Relaxed structures: Pb5STe4

In Pb5STe4, every Pb atom was replaced by Ge or Sn. Each began in the structure of Pb5STe4, and the atoms and the lattice relaxed within its symmetry.

Pb5STe4 (C2/m), relaxed in r2SCAN (our DFT code):
{"group": "C2/m", "cell": {"a": 15.049, "b": 4.543, "c": 11.11, "beta": 119.44}, "sites": [["Pb", "2a", 0, 0, 0], ["Pb", "4i", 0.0896, 0.5, 0.4072], ["Pb", "4i", 0.1923, 0, 0.7823], ["S", "2c", 0, 0, 0.5], ["Te", "4i", 0.1065, 0.5, 0.9056], ["Te", "4i", 0.1947, 0, 0.3069]]}

Pb5STe4 (C2/m), relaxed in PBEsol (our DFT code):
{"group": "C2/m", "cell": {"a": 14.839, "b": 4.48, "c": 10.952, "beta": 119.44}, "sites": [["Pb", "2a", 0, 0, 0], ["Pb", "4i", 0.0883, 0.5, 0.4068], ["Pb", "4i", 0.1925, 0, 0.7811], ["S", "2c", 0, 0, 0.5], ["Te", "4i", 0.1076, 0.5, 0.9069], ["Te", "4i", 0.1942, 0, 0.3077]]}

Pb5STe4 (C2/m), relaxed in rSCAN (VASP):
{"group": "C2/m", "cell": {"a": 15.028, "b": 4.537, "c": 11.094, "beta": 119.44}, "sites": [["Pb", "2a", 0, 0, 0], ["Pb", "4i", 0.0893, 0.5, 0.4074], ["Pb", "4i", 0.1921, 0, 0.7818], ["S", "2c", 0, 0, 0.5], ["Te", "4i", 0.1066, 0.5, 0.9056], ["Te", "4i", 0.1946, 0, 0.3071]]}

Pb5STe4 (C2/m), relaxed in optB88-vdW (CP2K):
{"group": "C2/m", "cell": {"a": 15.295, "b": 4.618, "c": 11.292, "beta": 119.44}, "sites": [["Pb", "2a", 0, 0, 0], ["Pb", "4i", 0.0895, 0.5, 0.4071], ["Pb", "4i", 0.1923, 0, 0.7822], ["S", "2c", 0, 0, 0.5], ["Te", "4i", 0.1068, 0.5, 0.906], ["Te", "4i", 0.1944, 0, 0.3069]]}

Ge5STe4 (C2/m), unstable to distortion according to a learned potential, relaxed in optB88-vdW (CP2K):
{"group": "C2/m", "cell": {"a": 14.026, "b": 4.244, "c": 10.338, "beta": 119.35}, "sites": [["Ge", "2a", 0, 0, 0], ["Ge", "4i", 0.0917, 0.5, 0.4066], ["Ge", "4i", 0.1868, 0, 0.7779], ["S", "2c", 0, 0, 0.5], ["Te", "4i", 0.1061, 0.5, 0.9045], ["Te", "4i", 0.1937, 0, 0.3058]]}

Sn5STe4 (C2/m), relaxed in rSCAN (VASP):
{"group": "C2/m", "cell": {"a": 14.658, "b": 4.434, "c": 10.819, "beta": 119.39}, "sites": [["S", "2c", 0, 0, 0.5], ["Sn", "2a", 0, 0, 0], ["Sn", "4i", 0.09, 0.5, 0.4088], ["Sn", "4i", 0.1922, 0, 0.7827], ["Te", "4i", 0.1066, 0.5, 0.9062], ["Te", "4i", 0.1939, 0, 0.3069]]}

Sn5STe4 (C2/m), relaxed in optB88-vdW (CP2K):
{"group": "C2/m", "cell": {"a": 14.94, "b": 4.518, "c": 11.033, "beta": 119.4}, "sites": [["S", "2c", 0, 0, 0.5], ["Sn", "2a", 0, 0, 0], ["Sn", "4i", 0.0907, 0.5, 0.4085], ["Sn", "4i", 0.1926, 0, 0.7838], ["Te", "4i", 0.1064, 0.5, 0.9061], ["Te", "4i", 0.1941, 0, 0.3066]]}

Sn5STe4 (C2/m), held on the lattice of Pb5STe4, relaxed in r2SCAN (our DFT code):
{"group": "C2/m", "cell": {"a": 15.047, "b": 4.544, "c": 11.11, "beta": 119.44}, "sites": [["S", "2c", 0, 0, 0.5], ["Sn", "2a", 0, 0, 0], ["Sn", "4i", 0.0972, 0.5, 0.4005], ["Sn", "4i", 0.1739, 0, 0.7652], ["Te", "4i", 0.1024, 0.5, 0.8989], ["Te", "4i", 0.1943, 0, 0.3035]]}

Sn5STe4 (C2/m), held on the lattice of Pb5STe4, relaxed in PBEsol (our DFT code):
{"group": "C2/m", "cell": {"a": 14.839, "b": 4.48, "c": 10.953, "beta": 119.44}, "sites": [["S", "2c", 0, 0, 0.5], ["Sn", "2a", 0, 0, 0], ["Sn", "4i", 0.0904, 0.5, 0.4088], ["Sn", "4i", 0.1914, 0, 0.7822], ["Te", "4i", 0.1064, 0.5, 0.9061], ["Te", "4i", 0.1942, 0, 0.3066]]}

Sn5STe4 (C2/m), held on the lattice of Pb5STe4, relaxed in optB88-vdW (CP2K):
{"group": "C2/m", "cell": {"a": 15.295, "b": 4.618, "c": 11.293, "beta": 119.44}, "sites": [["S", "2c", 0, 0, 0.5], ["Sn", "2a", 0, 0, 0], ["Sn", "4i", 0.0926, 0.5, 0.4088], ["Sn", "4i", 0.1905, 0, 0.7834], ["Te", "4i", 0.1059, 0.5, 0.9053], ["Te", "4i", 0.1945, 0, 0.3061]]}
